Relaxed structures: In2Ga3Al2P7

A uniaxial stress strained In2Ga3Al2P7 along [1-100]. Positive strain is tensile. Indices refer to the conventional cell of the ordered crystal (R3m). The atoms and the rest of the lattice relaxed, so that the only stress is the imposed one.

In2Ga3Al2P7 (R3m), relaxed in PBEsol (VASP):
{"group": "R3m", "cell": {"a": 3.938, "c": 67.71}, "sites": [["Al", "3a", 0, 0, 0.4295], ["Al", "3a", 0, 0, 0.7167], ["Ga", "3a", 0, 0, 0.1422], ["Ga", "3a", 0, 0, 0.2856], ["Ga", "3a", 0, 0, 0.8547], ["In", "3a", 0, 0, 0.0014], ["In", "3a", 0, 0, 0.5705], ["P", "3a", 0, 0, 0.039], ["P", "3a", 0, 0, 0.177], ["P", "3a", 0, 0, 0.3203], ["P", "3a", 0, 0, 0.4644], ["P", "3a", 0, 0, 0.6079], ["P", "3a", 0, 0, 0.7517], ["P", "3a", 0, 0, 0.8893]]}

In2Ga3Al2P7 (R3m), -1.5% uniaxial strain along [1-100], relaxed in r2SCAN (VASP):
{"group": "Cm", "cell": {"a": 6.734, "b": 3.967, "c": 22.814, "beta": 96.02}, "sites": [["Al", "2a", 0.0714, 0.5, 0.7114], ["Al", "2a", 0.2836, 0, 0.8496], ["Ga", "2a", 0.1465, 0, 0.4361], ["Ga", "2a", 0.2141, 0.5, 0.1428], ["Ga", "2a", 0.3587, 0.5, 0.5734], ["In", "2a", 0.4308, 0, 0.2886], ["In", "2a", 0.4993, 0.5, 0.9953], ["P", "2a", 0.0355, 0.5, 0.6073], ["P", "2a", 0.11, 0, 0.3326], ["P", "2a", 0.1785, 0.5, 0.0393], ["P", "2a", 0.2478, 0, 0.7451], ["P", "2a", 0.323, 0.5, 0.4694], ["P", "2a", 0.3908, 0, 0.1763], ["P", "2a", 0.4599, 0.5, 0.8829]]}

In2Ga3Al2P7 (R3m), -1.5% uniaxial strain along [1-100], relaxed in PBEsol (VASP):
{"group": "Cm", "cell": {"a": 6.719, "b": 3.959, "c": 22.753, "beta": 96.03}, "sites": [["Al", "2a", 0.0713, 0.5, 0.7114], ["Al", "2a", 0.2837, 0, 0.8499], ["Ga", "2a", 0.1458, 0, 0.436], ["Ga", "2a", 0.2148, 0.5, 0.143], ["Ga", "2a", 0.3585, 0.5, 0.5733], ["In", "2a", 0.0001, 0, 0.9955], ["In", "2a", 0.4307, 0, 0.2884], ["P", "2a", 0.0351, 0.5, 0.6069], ["P", "2a", 0.1098, 0, 0.3324], ["P", "2a", 0.1792, 0.5, 0.0395], ["P", "2a", 0.2476, 0, 0.7451], ["P", "2a", 0.3222, 0.5, 0.4692], ["P", "2a", 0.3913, 0, 0.1763], ["P", "2a", 0.46, 0.5, 0.8833]]}

In2Ga3Al2P7 (R3m), -0.75% uniaxial strain along [1-100], relaxed in r2SCAN (VASP):
{"group": "Cm", "cell": {"a": 6.786, "b": 3.957, "c": 22.782, "beta": 95.88}, "sites": [["Al", "2a", 0.0711, 0.5, 0.7115], ["Al", "2a", 0.2836, 0, 0.8497], ["Ga", "2a", 0.1455, 0, 0.4361], ["Ga", "2a", 0.2141, 0.5, 0.1428], ["Ga", "2a", 0.3584, 0.5, 0.5735], ["In", "2a", 0.4301, 0, 0.2887], ["In", "2a", 0.499, 0.5, 0.9954], ["P", "2a", 0.0358, 0.5, 0.6072], ["P", "2a", 0.1103, 0, 0.3324], ["P", "2a", 0.1792, 0.5, 0.0392], ["P", "2a", 0.2483, 0, 0.745], ["P", "2a", 0.3227, 0.5, 0.4693], ["P", "2a", 0.3913, 0, 0.1762], ["P", "2a", 0.4606, 0.5, 0.8828]]}

In2Ga3Al2P7 (R3m), -0.75% uniaxial strain along [1-100], relaxed in PBEsol (VASP):
{"group": "Cm", "cell": {"a": 6.77, "b": 3.948, "c": 22.719, "beta": 95.89}, "sites": [["Al", "2a", 0.0709, 0.5, 0.7115], ["Al", "2a", 0.2836, 0, 0.8499], ["Ga", "2a", 0.1454, 0, 0.436], ["Ga", "2a", 0.2146, 0.5, 0.1431], ["Ga", "2a", 0.3582, 0.5, 0.5733], ["In", "2a", 0.43, 0, 0.2885], ["In", "2a", 0.4994, 0.5, 0.9956], ["P", "2a", 0.0354, 0.5, 0.6068], ["P", "2a", 0.1102, 0, 0.3323], ["P", "2a", 0.1796, 0.5, 0.0393], ["P", "2a", 0.248, 0, 0.745], ["P", "2a", 0.3225, 0.5, 0.4691], ["P", "2a", 0.3917, 0, 0.1762], ["P", "2a", 0.4606, 0.5, 0.8832]]}

In2Ga3Al2P7 (R3m), +0.75% uniaxial strain along [1-100], relaxed in r2SCAN (VASP):
{"group": "Cm", "cell": {"a": 6.888, "b": 3.938, "c": 22.715, "beta": 95.63}, "sites": [["Al", "2a", 0.07, 0.5, 0.7117], ["Al", "2a", 0.2831, 0, 0.8499], ["Ga", "2a", 0.1449, 0, 0.4361], ["Ga", "2a", 0.215, 0.5, 0.143], ["Ga", "2a", 0.3569, 0.5, 0.5736], ["In", "2a", 0.4291, 0, 0.2889], ["In", "2a", 0.4983, 0.5, 0.9957], ["P", "2a", 0.0353, 0.5, 0.6071], ["P", "2a", 0.1111, 0, 0.3321], ["P", "2a", 0.1804, 0.5, 0.039], ["P", "2a", 0.2484, 0, 0.745], ["P", "2a", 0.3231, 0.5, 0.4691], ["P", "2a", 0.3931, 0, 0.1761], ["P", "2a", 0.4614, 0.5, 0.8828]]}

In2Ga3Al2P7 (R3m), +0.75% uniaxial strain along [1-100], relaxed in PBEsol (VASP):
{"group": "Cm", "cell": {"a": 6.873, "b": 3.929, "c": 22.649, "beta": 95.62}, "sites": [["Al", "2a", 0.0701, 0.5, 0.7117], ["Al", "2a", 0.2831, 0, 0.8501], ["Ga", "2a", 0.1451, 0, 0.4361], ["Ga", "2a", 0.2143, 0.5, 0.1432], ["Ga", "2a", 0.3575, 0.5, 0.5735], ["In", "2a", 0.429, 0, 0.2888], ["In", "2a", 0.498, 0.5, 0.9958], ["P", "2a", 0.0358, 0.5, 0.6067], ["P", "2a", 0.1111, 0, 0.332], ["P", "2a", 0.1801, 0.5, 0.0391], ["P", "2a", 0.2485, 0, 0.7449], ["P", "2a", 0.3233, 0.5, 0.4689], ["P", "2a", 0.3925, 0, 0.1761], ["P", "2a", 0.4614, 0.5, 0.8831]]}

In2Ga3Al2P7 (R3m), +1.5% uniaxial strain along [1-100], relaxed in r2SCAN (VASP):
{"group": "Cm", "cell": {"a": 6.94, "b": 3.93, "c": 22.681, "beta": 95.52}, "sites": [["Al", "2a", 0.0698, 0.5, 0.7118], ["Al", "2a", 0.283, 0, 0.85], ["Ga", "2a", 0.145, 0, 0.4361], ["Ga", "2a", 0.2144, 0.5, 0.1431], ["Ga", "2a", 0.3567, 0.5, 0.5736], ["In", "2a", 0.4287, 0, 0.289], ["In", "2a", 0.4976, 0.5, 0.9959], ["P", "2a", 0.0355, 0.5, 0.607], ["P", "2a", 0.1116, 0, 0.332], ["P", "2a", 0.1806, 0.5, 0.0389], ["P", "2a", 0.2487, 0, 0.7449], ["P", "2a", 0.3236, 0.5, 0.469], ["P", "2a", 0.393, 0, 0.176], ["P", "2a", 0.4618, 0.5, 0.8827]]}

In2Ga3Al2P7 (R3m), +1.5% uniaxial strain along [1-100], relaxed in PBEsol (VASP):
{"group": "Cm", "cell": {"a": 6.924, "b": 3.92, "c": 22.612, "beta": 95.51}, "sites": [["Al", "2a", 0.0697, 0.5, 0.7118], ["Al", "2a", 0.2829, 0, 0.8502], ["Ga", "2a", 0.1449, 0, 0.4361], ["Ga", "2a", 0.2142, 0.5, 0.1432], ["Ga", "2a", 0.3573, 0.5, 0.5736], ["In", "2a", 0.4285, 0, 0.2889], ["In", "2a", 0.4974, 0.5, 0.9959], ["P", "2a", 0.036, 0.5, 0.6067], ["P", "2a", 0.1115, 0, 0.3319], ["P", "2a", 0.1804, 0.5, 0.039], ["P", "2a", 0.2488, 0, 0.7448], ["P", "2a", 0.3236, 0.5, 0.4689], ["P", "2a", 0.3929, 0, 0.176], ["P", "2a", 0.4618, 0.5, 0.883]]}

In2Ga3Al2P7 (R3m), +1.5% uniaxial strain along [1-100], other dimensions held, relaxed in r2SCAN (VASP):
{"group": "Cm", "cell": {"a": 6.939, "b": 3.947, "c": 22.753, "beta": 95.84}, "sites": [["Al", "2a", 0.0703, 0.5, 0.7118], ["Al", "2a", 0.2835, 0, 0.85], ["Ga", "2a", 0.1448, 0, 0.4361], ["Ga", "2a", 0.2139, 0.5, 0.143], ["Ga", "2a", 0.3571, 0.5, 0.5736], ["In", "2a", 0.4283, 0, 0.289], ["In", "2a", 0.4974, 0.5, 0.9959], ["P", "2a", 0.0359, 0.5, 0.6071], ["P", "2a", 0.1112, 0, 0.332], ["P", "2a", 0.1803, 0.5, 0.0389], ["P", "2a", 0.2492, 0, 0.7449], ["P", "2a", 0.3234, 0.5, 0.469], ["P", "2a", 0.3925, 0, 0.176], ["P", "2a", 0.4623, 0.5, 0.8827]]}

In2Ga3Al2P7 (R3m), +1.5% uniaxial strain along [1-100], other dimensions held, relaxed in PBEsol (VASP):
{"group": "Cm", "cell": {"a": 6.924, "b": 3.938, "c": 22.688, "beta": 95.84}, "sites": [["Al", "2a", 0.0701, 0.5, 0.7118], ["Al", "2a", 0.2833, 0, 0.8502], ["Ga", "2a", 0.1446, 0, 0.4361], ["Ga", "2a", 0.2142, 0.5, 0.1432], ["Ga", "2a", 0.3574, 0.5, 0.5735], ["In", "2a", 0.4282, 0, 0.2889], ["In", "2a", 0.4973, 0.5, 0.996], ["P", "2a", 0.0361, 0.5, 0.6067], ["P", "2a", 0.1111, 0, 0.3319], ["P", "2a", 0.1803, 0.5, 0.039], ["P", "2a", 0.2491, 0, 0.7449], ["P", "2a", 0.3232, 0.5, 0.4689], ["P", "2a", 0.3928, 0, 0.1761], ["P", "2a", 0.4622, 0.5, 0.883]]}
